Relaxed structures: Ge3SSeTe

Sheets with different numbers of (0001) layers were taken from layered Ge3SSeTe, stacked as in the bulk. Indices refer to the conventional cell of the ordered crystal (P3m1). Each sheet stands free in vacuum, and its atoms and in-plane lattice relaxed.

Ge3SSeTe (P3m1), relaxed in rev-vdW-DF2 (VASP):
{"group": "P3m1", "cell": {"a": 3.999, "c": 10.223}, "sites": [["Ge", "1a", 0, 0, 0.9625], ["Ge", "1b", "1/3", "2/3", 0.3308], ["Ge", "1c", "2/3", "1/3", 0.6607], ["S", "1b", "1/3", "2/3", 0.8456], ["Se", "1a", 0, 0, 0.5265], ["Te", "1c", "2/3", "1/3", 0.1739]]}

Ge3SSeTe (P3m1), relaxed in LDA (GPAW):
{"group": "P3m1", "cell": {"a": 3.924, "c": 9.744}, "sites": [["Ge", "1a", 0, 0, 0.9656], ["Ge", "1b", "1/3", "2/3", 0.336], ["Ge", "1c", "2/3", "1/3", 0.666], ["S", "1b", "1/3", "2/3", 0.8396], ["Se", "1a", 0, 0, 0.523], ["Te", "1c", "2/3", "1/3", 0.1698]]}

A sheet of Ge3SSeTe (P3m1), 1 layer, relaxed in rev-vdW-DF2 (VASP):
6
Lattice="3.8292 0 0 -1.9146 3.3162 0 0 0 21.3958" pbc="T T F"
Ge 1.915 1.105 5.99
Se 0 0 7.387
Ge 0 2.211 10.034
Te 1.915 1.105 11.628
Ge 0 0 14.108
S 0 2.211 15.26

A sheet of Ge3SSeTe (P3m1), 1 layer, relaxed in LDA (GPAW):
6
Lattice="3.7916 0 0 -1.8958 3.2837 0 0 0 21.3958" pbc="T T F"
Ge 1.896 1.095 6.447
Se 0 0 7.82
Ge 0 2.189 9.979
Te 1.896 1.095 11.538
Ge 0 0 13.757
S 0 2.189 14.867

A sheet of Ge3SSeTe (P3m1), 2 layers, relaxed in rev-vdW-DF2 (VASP):
12
Lattice="3.8902 0 0 -1.9451 3.369 0 0 0 31.746" pbc="T T F"
Ge 1.945 1.123 5.953
Se 0 0 7.328
Ge 0 2.246 9.665
Te 1.945 1.123 11.26
Ge 0 0 13.621
S 0 2.246 14.802
Ge 1.945 1.123 16.915
Se 0 0 18.276
Ge 0 2.246 20.577
Te 1.945 1.123 22.151
Ge 0 0 24.61
S 0 2.246 25.757

A sheet of Ge3SSeTe (P3m1), 2 layers, relaxed in LDA (GPAW):
12
Lattice="3.8275 0 0 -1.9137 3.3147 0 0 0 31.746" pbc="T T F"
Ge 1.914 1.105 6.543
Se 0 0 7.9
Ge 0 2.21 9.986
Te 1.914 1.105 11.564
Ge 0 0 13.732
S 0 2.21 14.909
Ge 1.914 1.105 16.809
Se 0 0 18.156
Ge 0 2.21 20.265
Te 1.914 1.105 21.822
Ge 0 0 24.056
S 0 2.21 25.174

A sheet of Ge3SSeTe (P3m1), 3 layers, relaxed in rev-vdW-DF2 (VASP):
18
Lattice="3.9236 0 0 -1.9618 3.3979 0 0 0 42.0962" pbc="T T F"
Ge 1.962 1.133 5.955
Se 0 0 7.318
Ge 0 2.265 9.592
Te 1.962 1.133 11.179
Ge 0 0 13.505
S 0 2.265 14.679
Ge 1.962 1.133 16.734
Se 0 0 18.097
Ge 0 2.265 20.275
Te 1.962 1.133 21.87
Ge 0 0 24.156
S 0 2.265 25.339
Ge 1.962 1.133 27.388
Se 0 0 28.749
Ge 0 2.265 30.989
Te 1.962 1.133 32.559
Ge 0 0 35.009
S 0 2.265 36.133
